Relaxed structures: In2SSeTe

Sheets with different numbers of (001) layers were taken from layered In2SSeTe, stacked as in the bulk. Indices refer to the conventional cell of the ordered crystal (Cm). On the hexagonal axes of the simpler crystal in which S and Se aren't told apart, (001) is of the type {0001}. Each sheet stands free in vacuum, and its atoms and in-plane lattice relaxed.

In2SSeTe (Cm), relaxed in rVV10:
{"group": "Cm", "cell": {"a": 6.978, "b": 4.034, "c": 9.767, "beta": 90.04}, "sites": [["In", "2a", 0.1678, 0.5, 0.7954], ["In", "2a", 0.3339, 0, 0.1786], ["S", "2a", 0.334, 0, 0.6735], ["Se", "2a", 0.4968, 0.5, 0.9931], ["Te", "2a", 0.1674, 0.5, 0.3594]]}

A sheet of In2SSeTe (Cm), 1 layer, relaxed in rVV10:
5
Lattice="4.1115 -0.0203 0 -2.0701 3.5524 0 0 0 19.7004" pbc="T T F"
S 0.148 2.271 6.5
In 2.179 1.097 7.617
Se 3.726 0.202 9.64
In 0.071 2.315 11.532
Te 2.071 1.159 13.158

A sheet of In2SSeTe (Cm), 2 layers, relaxed in rVV10:
10
Lattice="4.1124 -0.0253 0 -2.0749 3.5507 0 0 0 29.4678" pbc="T T F"
S 0.196 2.238 6.524
In 2.227 1.065 7.644
Se 3.781 0.166 9.663
In 0.13 2.276 11.556
Te 2.128 1.121 13.19
S 0.027 2.336 16.253
In 2.066 1.158 17.392
Se 3.713 0.206 19.36
In 0.046 2.325 21.256
Te 2.046 1.169 22.893

A sheet of In2SSeTe (Cm), 3 layers, relaxed in rVV10:
15
Lattice="4.1119 -0.0265 0 -2.0756 3.5496 0 0 0 39.2351" pbc="T T F"
S 0.217 2.224 6.563
In 2.248 1.051 7.685
Se 3.81 0.148 9.699
In 0.164 2.255 11.596
Te 2.162 1.101 13.23
S 0.058 2.316 16.287
In 2.098 1.137 17.431
Se 3.769 0.172 19.384
In 0.102 2.291 21.283
Te 2.103 1.134 22.926
S 0.01 2.344 25.974
In 2.049 1.166 27.111
Se 3.688 0.219 29.087
In 0.014 2.342 30.978
Te 2.014 1.186 32.619
